Crystal record: RbCrVCl6 (P312)

The starting structure is a calculated one from the Alexandria database (agm005090275).

We optimised the atoms and lattice with plane-wave r2SCAN in our DFT code, keeping the symmetry. For comparison we relaxed it with the hybrid HSE06 (our DFT code) and PBEsol (our DFT code).

Computing times, on virtual CPUs of a shared AMD EPYC server
Method | k-points | One run
r2SCAN (our DFT code) | 5×5×4 | 93 s on 1 CPU
r2SCAN (VASP) | 5×5×4 | not given
PBEsol (our DFT code) | 5×5×4 | 52 s on 1 CPU
r2SCAN+rVV10 (our DFT code) | 5×5×4 | 56 s on 1 CPU
HSE06 (our DFT code) | 5×5×4 | 56 s on 6 CPUs
HSE12s (our DFT code) | 3×3×2 | 2.2 min on 1 CPU
PBEsol+DMFT (w2dynamics) | 6×6×4 | not given
One run is the wall time to compute the 9-atom cell from scratch, at fixed geometry with those k-points, plus any analysis of its bands, orbitals and charges, which differs between methods. Semilocal runs correct the energies, forces and stresses of HSE12s (our DFT code) for a coarse k-mesh, and a single run's time leaves them out. DMFT's k-points and times are for primitive cells, which can have fewer atoms, and one run covers its bands and all the iterations of its loop.

Bulk RbCrVCl6 was computed with parallel spins. At its relaxed geometry under PBEsol, the lower of two antiparallel starts ends within 15 meV per magnetic atom, so the true order is left open.

The crystal is trigonal (P312). Its primitive cell in extended XYZ format, in Å:
9
Lattice="6.2763 0 0 -3.1382 5.4354 0 0 0 7.4354" pbc="T T T"
Cl -1.088 2.004 2.362
Cl 1.947 3.492 2.362
Cl -0.859 5.375 2.362
Cl 0.859 5.375 5.073
Cl 1.088 2.004 5.073
Cl -1.947 3.492 5.073
V 3.138 1.812 3.718
Cr 0 3.624 3.718
Rb 0 0 0

Rb has 6 Cl at 3.28 Å; V has 6 Cl at 2.47 Å; Cr has 6 Cl at 2.38 Å.

Property | Method and value
Band gap (eV) | r2SCAN gives 0.69, HSE06 gives 2.06, PBEsol gives 0.40
Formation energy (eV/atom) | r2SCAN gives −1.776, HSE06 gives −1.766, PBEsol gives −1.403
Spin moment per atom (μB) | r2SCAN gives 0.67, HSE06 gives 0.67, PBEsol gives 0.67
Volume per atom (Å³) | r2SCAN gives 28.18, HSE06 gives 28.61, PBEsol gives 27.18
Bulk modulus (GPa) | PBEsol gives 22
Harmonic-mean electron mass (m_e) | PBEsol gives 3.257

In r2SCAN the valence edge is mainly V d; the conduction edge is mainly Cr d and Cl p. Dynamical mean-field theory (PBEsol+DMFT in w2dynamics; U = 5.7 eV and J = 0.7 eV on Cr d; U = 5.8 eV and J = 0.64 eV on V d; a static U of 4 eV on Cl p) describes the paramagnet at 600 K. Such results depend on U and J, and a gap is typically 0.6 eV off. The paramagnet is an insulator, whose states are 83% V and Cr d just below the gap and 79% just above. It has a gap of about 2.4 eV and unscreened d moments of up to 3.0 μB.

At 0 K, PBEsol finds no imaginary vibration at the zone centre.